Relaxed structures: ZnTe

Shear strain was applied to ZnTe between [001] and [110]. The strain is the decrease of the right angle between them, in hundredths of a radian. Only the atoms relaxed in the strained cells.

ZnTe (F-43m), +2.25% shear strain between [001] and [110], relaxed in r2SCAN (our DFT code):
{"group": "Cm", "cell": {"a": 7.408, "b": 4.323, "c": 4.323, "beta": 124.4}, "sites": [["Te", "2a", 0.2499, 0.5, 0.2525], ["Zn", "2a", 0.0001, 0, 0.9975]]}

ZnTe (F-43m), +2.25% shear strain between [001] and [110], relaxed in PBEsol (our DFT code):
{"group": "Cm", "cell": {"a": 7.351, "b": 4.289, "c": 4.29, "beta": 124.4}, "sites": [["Te", "2a", 0.25, 0.5, 0.2527], ["Zn", "2a", 0, 0, 0.9973]]}

ZnTe (F-43m), +2.25% shear strain between [001] and [110], relaxed in LDA (VASP):
{"group": "Cm", "cell": {"a": 7.28, "b": 4.248, "c": 4.248, "beta": 124.4}, "sites": [["Te", "2a", 0.25, 0.5, 0.2527], ["Zn", "2a", 0, 0, 0.9973]]}

ZnTe (F-43m), +2.25% shear strain between [001] and [110], relaxed in mBEEF (VASP):
{"group": "Cm", "cell": {"a": 7.462, "b": 4.355, "c": 4.355, "beta": 124.4}, "sites": [["Te", "2a", 0.2489, 0.5, 0.2514], ["Zn", "2a", 0.0011, 0, 0.9986]]}

ZnTe (F-43m), +4.5% shear strain between [001] and [110], relaxed in LDA (VASP):
{"group": "Cm", "cell": {"a": 7.202, "b": 4.248, "c": 4.249, "beta": 123.54}, "sites": [["Te", "2a", 0.2502, 0, 0.7447], ["Zn", "2a", 0.4998, 0.5, 0.0053]]}

ZnTe (F-43m), +6.75% shear strain between [001] and [110], relaxed in r2SCAN (our DFT code):
{"group": "Cm", "cell": {"a": 7.25, "b": 4.323, "c": 4.326, "beta": 122.67}, "sites": [["Te", "2a", 0.2505, 0, 0.7428], ["Zn", "2a", 0.4995, 0.5, 0.0072]]}

ZnTe (F-43m), +6.75% shear strain between [001] and [110], relaxed in PBEsol (our DFT code):
{"group": "Cm", "cell": {"a": 7.193, "b": 4.289, "c": 4.292, "beta": 122.67}, "sites": [["Te", "2a", 0.2505, 0, 0.7423], ["Zn", "2a", 0.4995, 0.5, 0.0077]]}

ZnTe (F-43m), +6.75% shear strain between [001] and [110], relaxed in LDA (VASP):
{"group": "Cm", "cell": {"a": 7.124, "b": 4.248, "c": 4.25, "beta": 122.67}, "sites": [["Te", "2a", 0.2504, 0, 0.7421], ["Zn", "2a", 0.4996, 0.5, 0.0079]]}

ZnTe (F-43m), +6.75% shear strain between [001] and [110], relaxed in mBEEF (VASP):
{"group": "Cm", "cell": {"a": 7.303, "b": 4.355, "c": 4.357, "beta": 122.67}, "sites": [["Te", "2a", 0.25, 0, 0.7428], ["Zn", "2a", 0.5, 0.5, 0.0072]]}
